Relaxed structures: SiC

In SiC, one Si atom in 16 (site 1 of 2) was replaced by Al, P or Ga. All runs used one cell of 32 atoms, in which the atoms and the lattice relaxed.

Al substituting for Si (site 1 of 2) in SiC (P63mc), 1 in 16, relaxed in PBE (Quantum ESPRESSO):
{"group": "P3m1", "cell": {"a": 6.2, "c": 10.191}, "sites": [["Al", "1a", 0, 0, 0.9346], ["C", "1a", 0, 0, 0.7413], ["C", "1b", "1/3", "2/3", 0.253], ["C", "1c", "2/3", "1/3", 0.0006], ["C", "1c", "2/3", "1/3", 0.501], ["C", "3d", 0.0004, 0.5002, 0.7499], ["C", "3d", 0.1673, 0.3345, 0.4997], ["C", "3d", 0.173, 0.3461, 0.0045], ["C", "3d", 0.3337, 0.1668, 0.2503], ["Si", "1b", "1/3", "2/3", 0.438], ["Si", "1c", "2/3", "1/3", 0.1875], ["Si", "1c", "2/3", "1/3", 0.6883], ["Si", "3d", 0.0014, 0.5007, 0.9375], ["Si", "3d", 0.166, 0.332, 0.6865], ["Si", "3d", 0.1675, 0.3351, 0.1881], ["Si", "3d", 0.3334, 0.1667, 0.438]]}

P substituting for Si (site 1 of 2) in SiC (P63mc), 1 in 16, relaxed in PBE (Quantum ESPRESSO):
{"group": "P3m1", "cell": {"a": 6.185, "c": 10.086}, "sites": [["C", "1a", 0, 0, 0.7563], ["C", "1b", "1/3", "2/3", 0.2474], ["C", "1c", "2/3", "1/3", 0.0003], ["C", "1c", "2/3", "1/3", 0.4998], ["C", "3d", 0.163, 0.326, 0.9983], ["C", "3d", 0.1661, 0.3322, 0.5011], ["C", "3d", 0.3333, 0.1666, 0.2496], ["C", "3d", 0.5003, 0.0007, 0.7499], ["P", "1a", 0, 0, 0.9386], ["Si", "1b", "1/3", "2/3", 0.4382], ["Si", "1c", "2/3", "1/3", 0.1878], ["Si", "1c", "2/3", "1/3", 0.6869], ["Si", "3d", 0.1658, 0.3316, 0.1885], ["Si", "3d", 0.1678, 0.3356, 0.6888], ["Si", "3d", 0.3334, 0.1667, 0.4379], ["Si", "3d", 0.5019, 0.0039, 0.9368]]}

Ga substituting for Si (site 1 of 2) in SiC (P63mc), 1 in 16, relaxed in PBE (Quantum ESPRESSO):
{"group": "P3m1", "cell": {"a": 6.204, "c": 10.202}, "sites": [["C", "1a", 0, 0, 0.7393], ["C", "1b", "1/3", "2/3", 0.2535], ["C", "1c", "2/3", "1/3", 0.0006], ["C", "1c", "2/3", "1/3", 0.501], ["C", "3d", 0.0004, 0.5002, 0.7499], ["C", "3d", 0.1673, 0.3347, 0.4995], ["C", "3d", 0.1747, 0.3495, 0.0054], ["C", "3d", 0.3337, 0.1669, 0.2502], ["Ga", "1a", 0, 0, 0.9343], ["Si", "1b", "1/3", "2/3", 0.438], ["Si", "1c", "2/3", "1/3", 0.1876], ["Si", "1c", "2/3", "1/3", 0.6881], ["Si", "3d", 0.001, 0.5005, 0.9373], ["Si", "3d", 0.1664, 0.3328, 0.6859], ["Si", "3d", 0.1678, 0.3356, 0.1889], ["Si", "3d", 0.3335, 0.1668, 0.4379]]}
